Trigonal CoAu3Sn4 from first principles

This crystal was built from CoCu3Sn4 (P-3m1; itself made from SnCu by substitution) by replacing Cu by Au.

We optimised the atoms and lattice with plane-wave r2SCAN in our DFT code, keeping the symmetry. For comparison we relaxed it with the hybrid HSE06 (our DFT code) and PBEsol (our DFT code).

Computing times, on virtual CPUs of a shared AMD EPYC server
Method | k-points | One run
r2SCAN (our DFT code) | 10×10×4 | 80 s on 1 CPU
PBEsol (our DFT code) | 10×10×4 | 44 s on 1 CPU
MVS (VASP) | 10×10×4 | not given
r2SCAN+rVV10 (our DFT code) | 10×10×4 | 52 s on 1 CPU
HSE06 (our DFT code) | 8×8×3 | 61 s on 6 CPUs
One run is the wall time to compute the 8-atom cell from scratch, at fixed geometry with those k-points, plus any analysis of its bands, orbitals and charges, which differs between methods.

The properties listed below are for a state with no moment on Co. HSE06 tends to make a metal's bands too wide and its moments too large, so a GGA is often nearer to measurement. The density of states is a broadened average over interpolated bands, and can be 20% or more from the value at the Fermi level itself.

data_CoAu3Sn4
_symmetry_space_group_name_H-M 'P-3m1'
_symmetry_Int_Tables_number 164
_cell_length_a 4.181
_cell_length_b 4.181
_cell_length_c 11.104
_cell_angle_alpha 90
_cell_angle_beta 90
_cell_angle_gamma 120
loop_
_atom_site_label
_atom_site_fract_x
_atom_site_fract_y
_atom_site_fract_z
Co1 0 0 0.5
Au1 0 0 0.2653
Au2 0 0 0
Sn1 0.6667 0.3333 0.1314
Sn2 0.3333 0.6667 0.405

At 0 K, PBEsol finds no imaginary vibration at the zone centre.

Formation energy (eV/atom): r2SCAN gives −0.080, HSE06 gives −0.037, PBEsol gives −0.187
Volume per atom (Å³): r2SCAN gives 21.02, HSE06 gives 20.87, PBEsol gives 20.64
Bulk modulus (GPa): r2SCAN gives 100, HSE06 gives 100, PBEsol gives 104
Density of states at E_F (states/eV per atom): r2SCAN gives 0.40, HSE06 gives 0.33, PBEsol gives 0.43
Shear modulus (GPa): r2SCAN gives 33, HSE06 gives 33, PBEsol gives 33
Debye temperature from elasticity (K): r2SCAN gives 210, HSE06 gives 208, PBEsol gives 208

It has no band gap in r2SCAN, and the states at the Fermi level are mainly Sn p and Co d. It has none in HSE06 either.